Relaxed structures: PbCl2

Films of PbCl2 with (110) faces were cut to different thicknesses. Each has the bulk's composition, and bare surfaces. The in-plane lattice was held at the bulk's, and all atoms relaxed.

The (110) surface of PbCl2 (Fm-3m), 4.9 Å film, relaxed in PBEsol (GPAW):
6
Lattice="6.9134 0 0 0 4.8885 0 0 0 15.4475" pbc="T T F"
Cl 1.764 0 6.417
Cl 5.15 0 6.417
Pb 3.457 2.444 6.966
Pb 0 0 8.482
Cl 1.693 2.444 9.031
Cl 5.221 2.444 9.031

The (110) surface of PbCl2 (Fm-3m), 7.3 Å film, relaxed in PBEsol (GPAW):
9
Lattice="6.9134 0 0 0 4.8885 0 0 0 17.8951" pbc="T T F"
Cl 1.766 0 6.543
Cl 5.147 0 6.543
Pb 3.457 2.444 6.692
Pb 0 0 8.948
Cl 1.757 2.444 8.948
Cl 5.157 2.444 8.948
Pb 3.457 2.444 11.203
Cl 1.766 0 11.352
Cl 5.147 0 11.352

The (110) surface of PbCl2 (Fm-3m), 9.8 Å film, relaxed in PBEsol (GPAW):
12
Lattice="6.9134 0 0 0 4.8885 0 0 0 20.3426" pbc="T T F"
Cl 1.761 0 6.399
Cl 5.152 0 6.399
Pb 3.457 2.444 6.794
Pb 0 0 8.56
Cl 1.728 2.444 8.931
Cl 5.185 2.444 8.931
Cl 1.729 0 11.412
Cl 5.185 0 11.412
Pb 3.457 2.444 11.782
Pb 0 0 13.549
Cl 1.696 2.444 13.944
Cl 5.218 2.444 13.944

The (110) surface of PbCl2 (Fm-3m), 12.2 Å film, relaxed in PBEsol (GPAW):
15
Lattice="6.9134 0 0 0 4.8885 0 0 0 22.7902" pbc="T T F"
Cl 1.761 0 6.488
Cl 5.153 0 6.488
Pb 3.457 2.444 6.745
Pb 0 0 8.76
Cl 1.737 2.444 8.934
Cl 5.176 2.444 8.934
Cl 1.728 0 11.395
Cl 5.186 0 11.395
Pb 3.457 2.444 11.395
Cl 1.737 2.444 13.856
Cl 5.176 2.444 13.856
Pb 0 0 14.03
Pb 3.457 2.444 16.045
Cl 1.761 0 16.302
Cl 5.153 0 16.302
